Computed properties of Zr6ScGa2P3 (C2/m)

This crystal was built from Zr2GaN (R-3m) by replacing 33.3% of the Ga by Al in an ordered pattern, then replacing Al by Sc, then replacing N by P.

How was it computed?
r2SCAN: meta-GGA DFT, gave the structure
HSE06: hybrid DFT, relaxed for itself
PBEsol: plane-wave DFT, relaxed for itself

Computing times, on virtual CPUs of a shared AMD EPYC server
Method | k-points | One run
r2SCAN | 6×6×4 | 96 s on 1 CPU
PBEsol | 6×6×4 | 58 s on 1 CPU
r2SCAN+D3(BJ)-ATM | 6×6×4 | 55 s on 1 CPU
HSE06 | 6×6×4 | 2.3 min on 6 CPUs
HISS | 6×6×4 | 87 s on 6 CPUs
One run is the wall time to compute the 12-atom cell from scratch, at fixed geometry with those k-points, plus any analysis of its bands, orbitals and charges, which differs between methods.

A machine-learned potential finds that this structure, once disturbed, distorts and gains at least 9 meV per atom. The formation energy's elemental references include orthorhombic P. HSE06 tends to make a metal's bands too wide and its moments too large, so a GGA is often nearer to measurement. The density of states is a broadened average over interpolated bands, and can be 20% or more from the value at the Fermi level itself.

Where are the atoms?
{"space_group": "C2/m (No. 12)", "abc_angstrom": [6.178, 10.673, 7.682], "angles": [90, 105.31, 90], "sites": [["P", "2d", 0, 0.5, 0.5], ["P", "4h", 0, 0.1608, 0.5], ["Sc", "2a", 0, 0, 0], ["Ga", "4g", 0, 0.3277, 0], ["Zr", "8j", 0.2747, 0.174, 0.2972], ["Zr", "4i", 0.2536, 0, 0.7111]]}

What is known of its stability?
At 0 K, r2SCAN finds it unstable, with imaginary vibration at the zone centre (down to 91i cm⁻¹).

What does the calculation predict?
Formation energy (eV/atom): r2SCAN gives −0.839, HSE06 gives −0.851, PBEsol gives −0.811
Volume per atom (Å³): r2SCAN gives 20.36, HSE06 gives 20.27, PBEsol gives 19.74
Bulk modulus (GPa): HSE06 gives 98, PBEsol gives 102
Density of states within 0.4 eV of E_F (states/eV per atom): r2SCAN gives 0.75, HSE06 gives 0.63, PBEsol gives 0.78

It has no band gap in r2SCAN, and the states at the Fermi level are mainly Zr d and Sc d. It has none in HSE06 or HISS either.